Cu2ZnGeS3Te (Aem2)

This crystal was modelled from Cu2ZnGeS3Te (Cm) by rearranging the S and Te atoms into a pattern of space group Pc.

r2SCAN: meta-GGA DFT (VASP), gave the structure
HSE06: hybrid DFT (VASP), at the r2SCAN geometry
PBEsol: plane-wave DFT (Quantum ESPRESSO), relaxed for itself

Computing times, on virtual CPUs of a shared Intel Xeon server
Method | k-points | One run
r2SCAN (VASP) | 5×5×4 | not given
r2SCAN (GPAW) | 5×5×4 | 14 min on 8 CPUs
PBEsol (Quantum ESPRESSO) | 5×5×4 | not given
HSE06 (VASP) | 3×3×2 | not given
One run is the wall time to compute the 16-atom cell from scratch, at fixed geometry with those k-points, plus any analysis of its bands, orbitals and charges, which differs between methods.

Spin-orbit coupling is left out of the properties listed below, though the crystal holds Te. The formation energy's elemental references include the S8 molecule. The density of states is a broadened average over interpolated bands, and can be 20% or more from the value at the Fermi level itself.

data_Cu2ZnGeS3Te
_symmetry_space_group_name_H-M 'Aem2'
_symmetry_Int_Tables_number 39
_cell_length_a 7.796
_cell_length_b 7.686
_cell_length_c 10.94
_cell_angle_alpha 90
_cell_angle_beta 90
_cell_angle_gamma 90
loop_
_atom_site_label
_atom_site_fract_x
_atom_site_fract_y
_atom_site_fract_z
S1 0.2354 0.0099 0.8688
S2 0.0057 0.25 0.6161
Te1 0.4994 0.25 0.1063
Cu1 0.5 0 0.454
Cu2 0 0 0.4988
Zn1 0.2303 0.25 0.2493
Ge1 0.2342 0.25 0.7439

Method | Band gap (eV) | Formation energy (eV/atom) | Volume per atom (Å³) | Density of states within 0.4 eV of E_F (states/eV per atom)
r2SCAN | 0.08 | −0.446 | 20.49 | n/a
HSE06 | 0.68 | n/a | n/a | n/a
PBEsol | 0.00 | −0.359 | 20.05 | 0.11

The r2SCAN gap is so narrow that the bands may be crossed or inverted.

At 0 K, the machine-learned potential PET-OMat-S finds no imaginary vibration in a supercell of 64 atoms. In r2SCAN another ordering, of space group Cm, lies 4 meV/atom lower.